Relaxed structures: Cu2MgSnS4

Hydrostatic pressure was applied to Cu2MgSnS4. The atoms and the lattice relaxed at each pressure.

Cu2MgSnS4 (P-3m1), at 2 GPa, relaxed in PBE:
{"group": "P-3m1", "cell": {"a": 3.822, "c": 14.019}, "sites": [["Cu", "2d", "1/3", "2/3", 0.2444], ["Mg", "1a", 0, 0, 0], ["S", "2d", "1/3", "2/3", 0.0948], ["S", "2d", "1/3", "2/3", 0.395], ["Sn", "1b", 0, 0, 0.5]]}

Cu2MgSnS4 (P-3m1), at 4 GPa, relaxed in PBE:
{"group": "P-3m1", "cell": {"a": 3.743, "c": 14.025}, "sites": [["Cu", "2d", "1/3", "2/3", 0.2444], ["Mg", "1a", 0, 0, 0], ["S", "2d", "1/3", "2/3", 0.0954], ["S", "2d", "1/3", "2/3", 0.3941], ["Sn", "1b", 0, 0, 0.5]]}

Cu2MgSnS4 (P-3m1), at 6 GPa, relaxed in PBE:
{"group": "P-3m1", "cell": {"a": 3.677, "c": 14.027}, "sites": [["Cu", "2d", "1/3", "2/3", 0.2443], ["Mg", "1a", 0, 0, 0], ["S", "2d", "1/3", "2/3", 0.096], ["S", "2d", "1/3", "2/3", 0.3934], ["Sn", "1b", 0, 0, 0.5]]}
